Computed properties of CsMgBi (P4/nmm)

This crystal was modelled from KMgBi (P4/nmm) by replacing K by Cs.

Method
We optimised the atoms and lattice with plane-wave r2SCAN in our DFT code, keeping the symmetry. For comparison we relaxed it with PBEsol (VASP), PBEsol+SOC (our DFT code) and the machine-learned potential PET-OMAD-S.

Computing times, on virtual CPUs of a shared Intel Xeon (Granite Rapids) server
Method | k-points | One run
r2SCAN (our DFT code) | 6×6×3 | 51 s on 1 CPU
r2SCAN (VASP) | 6×6×3 | not given
PBEsol (VASP) | 6×6×3 | not given
PBEsol+SOC (our DFT code) | 6×6×3 | 81 s on 1 CPU
revTPSS (VASP) | 6×6×3 | not given
PBE0 (VASP) | 3×3×2 | not given
G0W0@PBE (ABINIT) | 3×3×2 | not given
PET-OMAD-S | n/a | under 1 s on 1 CPU
One run is the wall time to compute the 6-atom cell from scratch, at fixed geometry with those k-points, plus any analysis of its bands, orbitals and charges, which differs between methods.

Structure
The crystal is tetragonal (P4/nmm). Its primitive cell in extended XYZ format, in Å:
6
Lattice="5.0359 0 0 0 5.0359 0 0 0 9.1527" pbc="T T T"
Mg 0 0 0
Mg 2.518 2.518 0
Cs 0 2.518 3.223
Cs 2.518 0 5.93
Bi 0 2.518 7.496
Bi 2.518 0 1.657

Properties
Property | r2SCAN | PBEsol | PBEsol+SOC | PET-OMAD-S
Band gap (eV) | 1.00 | 0.55 | 0.00 | n/a
Formation energy (eV/atom) | −0.632 | −0.520 | −0.505 | −0.524
Volume per atom (Å³) | 38.69 | 37.39 | 37.54 | 37.28
Bulk modulus (GPa) | 17 | 17 | 16 | 16
Harmonic-mean electron mass (m_e) | 0.117 | 0.082 | n/a | n/a
Harmonic-mean hole mass (m_e) | 0.45 | 0.39 | n/a | n/a
Shear modulus (GPa) | 11 | 11 | 10 | 11
Debye temperature from elasticity (K) | 139 | 141 | 136 | 138
Highest TO phonon at Γ (cm⁻¹) | n/a | 237 | 229 | 229

In r2SCAN the gap is indirect; the valence edge is mainly Bi p; the conduction edge is mainly Cs s and Bi s. The hybrid PBE0 in the program VASP disagrees on the band gap, giving 1.65 eV.

Stability
At 0 K, PBEsol finds no imaginary vibration at the zone centre.